Relaxed structures: MnGeSe4

In MnGeSe4, the spins of the Mn atoms were started parallel, alternating in sign from one plane of Mn to the next, or absent. Indices refer to the conventional cell of the ordered crystal (C2/m). The atoms, the lattice and the sizes of the moments relaxed in each state.

MnGeSe4 (C2/m), spins ferromagnetic, relaxed in rVV10:
{"group": "C2/m", "cell": {"a": 12.883, "b": 3.664, "c": 6.464, "beta": 119.93}, "sites": [["Ge", "2d", 0, 0.5, 0.5], ["Mn", "2a", 0, 0, 0], ["Se", "4i", 0.1247, 0.5, 0.2794], ["Se", "4i", 0.13, 0, 0.8169]]}

MnGeSe4 (C2/m), spins ferromagnetic, relaxed in r2SCAN+rVV10:
{"group": "C2/m", "cell": {"a": 13.242, "b": 3.573, "c": 6.249, "beta": 117.33}, "sites": [["Ge", "2d", 0, 0.5, 0.5], ["Mn", "2a", 0, 0, 0], ["Se", "4i", 0.1199, 0.5, 0.9564], ["Se", "4i", 0.1225, 0, 0.4429]]}

MnGeSe4 (C2/m), spins alternating (001) planes, relaxed in rVV10:
{"group": "C2/m", "cell": {"a": 12.835, "b": 3.652, "c": 6.478, "beta": 118.99}, "sites": [["Ge", "2d", 0, 0.5, 0.5], ["Mn", "2a", 0, 0, 0], ["Se", "4i", 0.1244, 0.5, 0.2748], ["Se", "4i", 0.1289, 0, 0.8114]]}

MnGeSe4 (C2/m), spins alternating (001) planes, relaxed in r2SCAN+rVV10:
{"group": "C2/m", "cell": {"a": 13.467, "b": 3.583, "c": 12.427, "beta": 118.33}, "sites": [["Ge", "4i", 0.0002, 0.5, 0.7501], ["Mn", "2a", 0, 0, 0], ["Mn", "2c", 0, 0, 0.5], ["Se", "4i", 0.1194, 0.5, 0.1413], ["Se", "4i", 0.1196, 0.5, 0.6412], ["Se", "4i", 0.1218, 0, 0.3999], ["Se", "4i", 0.1222, 0, 0.9002]]}

MnGeSe4 (C2/m), spins alternating (010) planes, relaxed in rVV10:
{"group": "C2/m", "cell": {"a": 12.899, "b": 3.666, "c": 6.451, "beta": 119.73}, "sites": [["Ge", "2d", 0, 0.5, 0.5], ["Mn", "2a", 0, 0, 0], ["Se", "4i", 0.1244, 0.5, 0.2788], ["Se", "4i", 0.1293, 0, 0.8148]]}

MnGeSe4 (C2/m), spins alternating (010) planes, relaxed in r2SCAN+rVV10:
{"group": "C2/m", "cell": {"a": 13.342, "b": 3.565, "c": 6.247, "beta": 117.48}, "sites": [["Ge", "2d", 0, 0.5, 0.5], ["Mn", "2a", 0, 0, 0], ["Se", "4i", 0.1194, 0.5, 0.9571], ["Se", "4i", 0.1219, 0, 0.4436]]}

MnGeSe4 (started in C2/m), spins alternating (110) planes, relaxed in rVV10:
{"group": "P-1", "cell": {"a": 3.638, "b": 6.475, "c": 6.701, "alpha": 62.3, "beta": 74.36, "gamma": 90.0}, "sites": [["Ge", "1e", 0.5, 0.5, 0], ["Mn", "1a", 0, 0, 0], ["Se", "2i", 0.1279, 0.8115, 0.7431], ["Se", "2i", 0.3767, 0.7251, 0.2483]]}

MnGeSe4 (started in C2/m), spins alternating (110) planes, relaxed in r2SCAN+rVV10:
{"group": "P-1", "cell": {"a": 3.54, "b": 6.222, "c": 7.005, "alpha": 116.07, "beta": 104.6, "gamma": 90.01}, "sites": [["Ge", "1e", 0.5, 0.5, 0], ["Mn", "1a", 0, 0, 0], ["Se", "2i", 0.1203, 0.4431, 0.2411], ["Se", "2i", 0.3817, 0.0449, 0.7626]]}

MnGeSe4 (C2/m), no spin, relaxed in rVV10:
{"group": "C2/m", "cell": {"a": 12.521, "b": 3.597, "c": 6.562, "beta": 120.6}, "sites": [["Ge", "2d", 0, 0.5, 0.5], ["Mn", "2a", 0, 0, 0], ["Se", "4i", 0.1256, 0.5, 0.2786], ["Se", "4i", 0.1314, 0, 0.8325]]}

MnGeSe4 (C2/m), no spin, relaxed in r2SCAN+rVV10:
{"group": "C2/m", "cell": {"a": 12.549, "b": 3.365, "c": 6.44, "beta": 117.29}, "sites": [["Ge", "2d", 0, 0.5, 0.5], ["Mn", "2a", 0, 0, 0], ["Se", "4i", 0.1229, 0.5, 0.2779], ["Se", "4i", 0.127, 0, 0.8184]]}
